Relaxed structures from a DFT study of Nb on Al's site in Al2O3 (R-3c)

They can include metastable forms and reference structures, such as a clean host or a free molecule. Learned potentials proposed many of the starting structures, and made any amorphous part.

A periodic cell (Al31NbO48, charge +1, net moment 1 μB), relaxed in DD-RSH-CAM:
80
Lattice="-4.7595 -8.2436 0 -9.5189 0 0 -4.7595 -2.7479 -8.6638" pbc="T T T"
Al -9.521 -8.198 -8.454
Al -7.179 -4.183 -8.478
Al -11.842 -4.132 -8.46
Al -14.278 -8.246 -8.423
O -13.361 -9.612 -7.575
O -8.519 -9.517 -7.629
O -11.165 -8.377 -7.569
O -15.904 -8.337 -7.576
O -13.539 -6.788 -7.577
O -8.783 -6.742 -7.591
O -10.954 -5.505 -7.593
O -6.194 -5.488 -7.577
O -13.453 -4.354 -7.611
O -8.792 -4.239 -7.591
O -6.514 -2.651 -7.62
O -11.17 -2.627 -7.579
Nb -4.807 -2.768 -6.796
Al -11.877 -6.861 -6.742
Al -7.142 -6.862 -6.739
Al -9.518 -2.762 -6.744
Al -16.594 -9.572 -6.259
Al -9.514 -5.495 -6.26
Al -11.983 -9.557 -6.221
Al -14.262 -5.587 -6.248
O -14.986 -9.732 -5.407
O -10.303 -9.695 -5.359
O -12.645 -8.104 -5.396
O -7.867 -8.132 -5.415
O -15.21 -6.892 -5.404
O -10.443 -6.865 -5.418
O -12.617 -5.611 -5.413
O -7.863 -5.613 -5.418
O -5.472 -4.088 -5.365
O -10.245 -4.006 -5.421
O -12.807 -2.717 -5.392
O -8.055 -2.749 -5.418
Al -9.517 -8.215 -4.559
Al -11.881 -4.132 -4.561
Al -7.158 -4.138 -4.554
Al -14.284 -8.244 -4.547
Al -11.9 -6.865 -4.083
Al -7.138 -6.872 -4.088
Al -9.517 -2.748 -4.09
Al -4.765 -2.743 -4.011
O -8.79 -6.981 -3.251
O -11.168 -5.377 -3.252
O -8.594 -4.124 -3.257
O -10.977 -8.235 -3.236
O -6.211 -8.245 -3.243
O -13.554 -6.982 -3.24
O -6.415 -5.389 -3.236
O -3.828 -4.117 -3.25
O -11.167 -2.858 -3.248
O -6.414 -2.869 -3.245
O -8.792 -1.257 -3.247
O -4.033 -1.253 -3.247
Al -9.518 -5.495 -2.413
Al -4.752 -5.499 -2.414
Al -7.146 -1.375 -2.414
Al -2.376 -1.367 -2.424
Al -14.275 -8.244 -1.922
Al -9.523 -8.24 -1.928
Al -11.89 -4.123 -1.932
Al -7.137 -4.128 -1.93
O -12.626 -8.361 -1.07
O -7.87 -8.365 -1.097
O -10.238 -6.754 -1.085
O -5.489 -6.768 -1.059
O -12.819 -5.486 -1.105
O -8.069 -5.492 -1.089
O -10.242 -4.242 -1.089
O -5.484 -4.239 -1.087
O -7.854 -2.647 -1.106
O -3.111 -2.64 -1.095
O -10.434 -1.376 -1.063
O -5.676 -1.379 -1.09
Al -11.881 -6.852 -0.265
Al -7.172 -6.854 -0.273
Al -9.496 -2.781 -0.263
Al -4.762 -2.754 -0.242

A periodic cell (Al31NbO48, net moment 2 μB), relaxed in DD-RSH-CAM:
80
Lattice="-4.7595 -8.2436 0 -9.5189 0 0 -4.7595 -2.7479 -8.6638" pbc="T T T"
Al -14.276 -8.245 -8.42
Al -9.521 -8.201 -8.447
Al -7.173 -4.152 -8.447
Al -11.853 -4.14 -8.449
O -13.397 -9.6 -7.573
O -8.48 -9.446 -7.647
O -11.167 -8.366 -7.576
O -15.887 -8.325 -7.573
O -13.542 -6.806 -7.574
O -8.781 -6.734 -7.59
O -10.956 -5.515 -7.591
O -6.204 -5.492 -7.577
O -13.448 -4.418 -7.645
O -8.811 -4.24 -7.589
O -11.176 -2.631 -7.578
O -6.612 -2.629 -7.64
Nb -4.759 -2.752 -6.815
Al -11.89 -6.874 -6.742
Al -7.136 -6.864 -6.742
Al -9.523 -2.753 -6.742
Al -16.616 -9.582 -6.257
Al -11.949 -9.599 -6.253
Al -14.266 -5.549 -6.255
Al -9.517 -5.497 -6.262
O -14.992 -9.731 -5.404
O -12.634 -8.122 -5.403
O -7.865 -8.125 -5.41
O -15.205 -6.884 -5.404
O -10.442 -6.868 -5.416
O -12.618 -5.616 -5.41
O -7.866 -5.614 -5.416
O -10.244 -4.011 -5.417
O -8.069 -2.752 -5.41
O -10.308 -9.69 -5.34
O -5.491 -4.088 -5.34
O -12.758 -2.716 -5.343
Al -14.277 -8.245 -4.562
Al -9.52 -8.227 -4.561
Al -11.881 -4.129 -4.561
Al -7.151 -4.135 -4.561
Al -11.898 -6.869 -4.091
Al -7.137 -6.873 -4.091
Al -9.515 -2.748 -4.091
Al -4.759 -2.749 -4.042
O -8.795 -6.98 -3.257
O -11.163 -5.378 -3.258
O -8.592 -4.131 -3.258
O -10.983 -8.233 -3.227
O -6.21 -8.245 -3.245
O -13.55 -6.985 -3.245
O -6.415 -5.398 -3.226
O -3.824 -4.117 -3.243
O -11.153 -2.857 -3.227
O -6.409 -2.873 -3.242
O -8.791 -1.257 -3.246
O -4.038 -1.255 -3.242
Al -9.517 -5.497 -2.41
Al -4.745 -5.498 -2.411
Al -7.144 -1.385 -2.412
Al -2.382 -1.364 -2.411
Al -14.276 -8.245 -1.926
Al -9.53 -8.242 -1.933
Al -11.887 -4.113 -1.933
Al -7.132 -4.137 -1.933
O -12.631 -8.361 -1.066
O -7.887 -8.362 -1.12
O -10.246 -6.753 -1.09
O -5.48 -6.768 -1.062
O -12.81 -5.476 -1.123
O -8.066 -5.502 -1.089
O -10.237 -4.24 -1.09
O -5.479 -4.238 -1.086
O -7.851 -2.657 -1.123
O -3.108 -2.634 -1.085
O -10.436 -1.367 -1.063
O -5.682 -1.38 -1.086
Al -7.171 -6.877 -0.255
Al -11.885 -6.839 -0.258
Al -9.492 -2.776 -0.256
Al -4.757 -2.75 -0.238

A periodic cell (Al31NbO48, charge -1, net moment 3 μB), relaxed in DD-RSH-CAM:
80
Lattice="-4.7595 -8.2436 0 -9.5189 0 0 -4.7595 -2.7479 -8.6638" pbc="T T T"
Al -14.276 -8.245 -8.419
Al -9.518 -8.216 -8.439
Al -11.872 -4.136 -8.439
Al -7.161 -4.138 -8.439
O -8.447 -9.41 -7.661
O -13.441 -4.467 -7.662
O -6.661 -2.613 -7.662
O -13.412 -9.592 -7.574
O -11.168 -8.356 -7.581
O -15.874 -8.318 -7.574
O -13.542 -6.824 -7.574
O -8.781 -6.731 -7.59
O -10.956 -5.516 -7.591
O -6.213 -5.498 -7.581
O -8.813 -4.24 -7.59
O -11.168 -2.634 -7.581
Nb -4.757 -2.75 -6.768
Al -11.898 -6.876 -6.743
Al -7.132 -6.871 -6.743
Al -9.519 -2.745 -6.743
Al -16.641 -9.599 -6.266
Al -11.92 -9.615 -6.266
Al -14.267 -5.52 -6.266
Al -9.517 -5.497 -6.267
O -14.991 -9.731 -5.406
O -12.634 -8.124 -5.406
O -7.865 -8.122 -5.408
O -15.203 -6.884 -5.405
O -10.442 -6.861 -5.415
O -12.615 -5.617 -5.408
O -7.871 -5.618 -5.415
O -10.236 -4.014 -5.415
O -8.069 -2.755 -5.408
O -10.343 -9.649 -5.295
O -5.508 -4.139 -5.296
O -12.697 -2.706 -5.295
Al -14.276 -8.245 -4.567
Al -9.524 -8.223 -4.558
Al -11.874 -4.128 -4.558
Al -7.151 -4.14 -4.559
Al -11.901 -6.87 -4.095
Al -7.135 -6.876 -4.096
Al -9.513 -2.745 -4.095
Al -4.757 -2.748 -4.096
O -8.797 -6.976 -3.262
O -11.159 -5.378 -3.262
O -8.594 -4.134 -3.262
O -10.989 -8.219 -3.212
O -6.21 -8.247 -3.247
O -13.551 -6.984 -3.247
O -6.423 -5.409 -3.212
O -3.821 -4.114 -3.241
O -11.137 -2.86 -3.211
O -6.406 -2.877 -3.241
O -8.788 -1.257 -3.247
O -4.043 -1.254 -3.241
Al -9.516 -5.497 -2.409
Al -4.743 -5.494 -2.413
Al -7.14 -1.39 -2.413
Al -2.387 -1.365 -2.412
Al -14.276 -8.245 -1.905
Al -9.536 -8.246 -1.937
Al -11.887 -4.106 -1.937
Al -7.127 -4.14 -1.937
O -12.625 -8.365 -1.073
O -7.896 -8.358 -1.139
O -10.248 -6.751 -1.093
O -5.481 -6.758 -1.074
O -12.803 -5.47 -1.139
O -8.067 -5.504 -1.092
O -10.236 -4.24 -1.093
O -5.477 -4.238 -1.084
O -7.851 -2.665 -1.14
O -3.11 -2.631 -1.084
O -10.445 -1.373 -1.074
O -5.685 -1.382 -1.084
Al -7.171 -6.885 -0.255
Al -11.891 -6.835 -0.255
Al -9.488 -2.773 -0.255
Al -4.758 -2.749 -0.236

A periodic cell (Al31NbO48, charge -2, net moment 2 μB), relaxed in DD-RSH-CAM:
80
Lattice="-4.7595 -8.2436 0 -9.5189 0 0 -4.7595 -2.7479 -8.6638" pbc="T T T"
Al -14.276 -8.245 -8.431
Al -9.515 -8.245 -8.421
Al -11.896 -4.124 -8.419
Al -7.136 -4.121 -8.419
O -13.406 -9.589 -7.583
O -8.455 -9.445 -7.632
O -15.874 -8.323 -7.583
O -11.191 -8.32 -7.629
O -13.546 -6.818 -7.584
O -8.791 -6.741 -7.597
O -10.957 -5.502 -7.596
O -6.231 -5.536 -7.63
O -13.465 -4.44 -7.632
O -8.799 -4.246 -7.596
O -11.122 -2.63 -7.635
O -6.627 -2.604 -7.629
Al -11.9 -6.865 -6.743
Al -7.14 -6.877 -6.743
Al -9.509 -2.75 -6.743
Nb -4.755 -2.748 -6.501
Al -16.609 -9.594 -6.283
Al -11.94 -9.593 -6.28
Al -14.278 -5.546 -6.28
Al -9.517 -5.498 -6.273
O -14.941 -9.718 -5.421
O -10.474 -9.419 -5.351
O -12.669 -8.087 -5.42
O -7.865 -8.126 -5.411
O -15.218 -6.931 -5.42
O -10.455 -6.817 -5.412
O -7.906 -5.654 -5.412
O -12.618 -5.617 -5.411
O -5.651 -4.362 -5.358
O -10.187 -4.028 -5.412
O -8.069 -2.754 -5.41
O -12.423 -2.717 -5.369
Al -14.276 -8.245 -4.57
Al -9.529 -8.195 -4.579
Al -7.178 -4.162 -4.578
Al -11.846 -4.138 -4.581
Al -11.911 -6.868 -4.104
Al -7.133 -6.885 -4.104
Al -9.508 -2.738 -4.104
Al -4.763 -2.748 -4.05
O -8.8 -6.976 -3.262
O -11.157 -5.375 -3.263
O -8.593 -4.137 -3.262
O -6.211 -8.256 -3.243
O -11.003 -8.192 -3.181
O -13.559 -6.98 -3.243
O -6.44 -5.435 -3.183
O -3.81 -4.12 -3.249
O -11.108 -2.86 -3.183
O -6.421 -2.883 -3.246
O -8.782 -1.253 -3.243
O -4.044 -1.241 -3.248
Al -9.517 -5.497 -2.409
Al -4.749 -5.491 -2.41
Al -7.137 -1.384 -2.409
Al -2.386 -1.371 -2.409
Al -14.276 -8.245 -1.901
Al -9.538 -8.239 -1.939
Al -11.881 -4.107 -1.941
Al -7.131 -4.144 -1.939
O -12.632 -8.369 -1.068
O -7.892 -8.354 -1.13
O -5.474 -6.762 -1.067
O -10.248 -6.744 -1.096
O -12.801 -5.475 -1.132
O -8.071 -5.508 -1.095
O -10.229 -4.241 -1.096
O -5.473 -4.235 -1.097
O -7.856 -2.665 -1.13
O -3.114 -2.629 -1.098
O -10.444 -1.364 -1.067
O -5.684 -1.387 -1.097
Al -7.156 -6.884 -0.239
Al -11.898 -6.848 -0.242
Al -9.495 -2.76 -0.24
Al -4.756 -2.749 -0.242
